Relaxed structures: TiSnAs2Te2

Films of TiSnAs2Te2 with (100) faces were cut to different thicknesses. Each has the bulk's composition, and bare surfaces. Indices refer to the conventional cell of the ordered crystal (Imm2). The in-plane lattice was held at the bulk's, and all atoms relaxed.

The (100) surface of TiSnAs2Te2 (Imm2), 3.6 Å film, relaxed in PBE (GPAW):
12
Lattice="5.6564 0 0 0 13.9119 0 0 0 14.8216" pbc="T T F"
Te 0 10.819 5.676
Te 0 3.566 5.949
Sn 2.828 9.399 6.253
As 1.64 6.714 6.585
As 4.017 6.714 6.585
Ti 2.828 4.523 6.658
Ti 0 11.479 8.164
As 1.188 13.67 8.237
As 4.468 13.67 8.237
Sn 0 2.443 8.569
Te 2.828 10.522 8.873
Te 2.828 3.863 9.146

The (100) surface of TiSnAs2Te2 (Imm2), 5.5 Å film, relaxed in PBE (GPAW):
18
Lattice="5.6564 0 0 0 13.9119 0 0 0 16.6433" pbc="T T F"
Te 0 5.206 6.033
Te 0 9.878 5.992
Sn 2.828 8.522 6.058
Ti 2.828 5.561 6.764
As 1.377 13.434 7.099
As 4.279 13.434 7.099
Sn 0 1.885 8.322
Te 2.828 3.331 8.322
As 1.378 6.986 8.322
As 4.279 6.986 8.322
Te 2.828 10.385 8.322
Ti 0 11.387 8.322
As 1.377 13.434 9.544
As 4.279 13.434 9.544
Ti 2.828 5.561 9.879
Te 0 5.206 10.61
Sn 2.828 8.522 10.585
Te 0 9.878 10.651

The (100) surface of TiSnAs2Te2 (Imm2), 7.3 Å film, relaxed in PBE (GPAW):
24
Lattice="5.6564 0 0 0 13.9119 0 0 0 18.4649" pbc="T T F"
Te 0 5.536 5.72
Te 0 9.913 6.389
Sn 0 2.625 6.55
Sn 2.828 8.625 6.75
Ti 2.828 5.712 6.87
Te 2.828 3.093 7.362
As 1.223 13.43 7.382
As 4.434 13.43 7.382
As 1.267 6.581 8.67
As 4.389 6.581 8.67
Ti 0 11.441 8.669
Te 2.828 10.416 8.969
Te 0 3.461 9.496
Ti 2.828 4.485 9.796
As 1.561 13.537 9.795
As 4.095 13.537 9.795
As 1.606 6.474 11.083
As 4.051 6.474 11.083
Te 0 10.049 11.103
Ti 0 12.668 11.595
Sn 0 1.669 11.715
Sn 2.828 9.581 11.915
Te 2.828 2.957 12.076
Te 2.828 12.492 12.745
